Li5Cu3 (P4/mmm)

This crystal was derived from Au5Cu3 (P4/mmm) by replacing Au by Li.

How was it computed?
Our DFT code relaxed the cell in r2SCAN, with our DFT code's soft PAW datasets, plane waves to 500 eV, Gaussian smearing of 0.1 eV. A copy was also relaxed with PBEsol (our DFT code) and the machine-learned potential PET-OMAD-S.

Computing times, on virtual CPUs of a shared AMD EPYC server
Method | k-points | One run
r2SCAN (our DFT code) | 14×14×3 | 40 s on 1 CPU
PBEsol (our DFT code) | 14×14×3 | 28 s on 1 CPU
r2SCAN+D3(BJ) (VASP) | 14×14×3 | not given
TM (VASP) | 14×14×3 | not given
HSE06 (our DFT code) | 11×11×3 | 32 s on 4 CPUs
PET-OMAD-S | n/a | under 1 s on 1 CPU
One run is the wall time to compute the 8-atom cell from scratch, at fixed geometry with those k-points, plus any analysis of its bands, orbitals and charges, which differs between methods.

The resistivity is only the part that phonons cause in a perfect, ordered crystal, by the Boltzmann equation with harmonic phonons and no thermal expansion. In tests, half of 74 compounds measured 1.1 to 2 times r2SCAN's value, or 1.2 to 2.1 times PBEsol's, in part from their defects. A quarter measured more, carbides often several times as much, and a few about a third less than was computed. The mean over directions is the inverse of the mean conductivity, and is near a polycrystal's value.

Where are the atoms?
{"space_group": "P4/mmm (No. 123)", "abc_angstrom": [2.648, 2.648, 15.912], "angles": [90, 90, 90], "sites": [["Cu", "1a", 0, 0, 0], ["Cu", "2h", 0.5, 0.5, 0.3853], ["Li", "1b", 0, 0, 0.5], ["Li", "2g", 0, 0, 0.2711], ["Li", "2h", 0.5, 0.5, 0.1146]]}

What does the calculation predict?
Property | r2SCAN | PBEsol | PET-OMAD-S
Formation energy (eV/atom) | 0.048 | 0.036 | 0.030
Volume per atom (Å³) | 13.95 | 13.62 | 13.72
Resistivity from phonons at 300 K (mean over directions), in μΩ cm | 9.40 | 8.21 | n/a
Bulk modulus (GPa) | n/a | 37 | 35

It has no band gap in r2SCAN. It has none in HSE06 either. In GPAW, PBEsol gives a volume per atom of 13.90 Å³ (while in our DFT code it gives 13.62 Å³).

What is known of its stability?
At 0 K, r2SCAN finds no imaginary vibration in a supercell of 400 atoms. In r2SCAN it is unstable against its elements.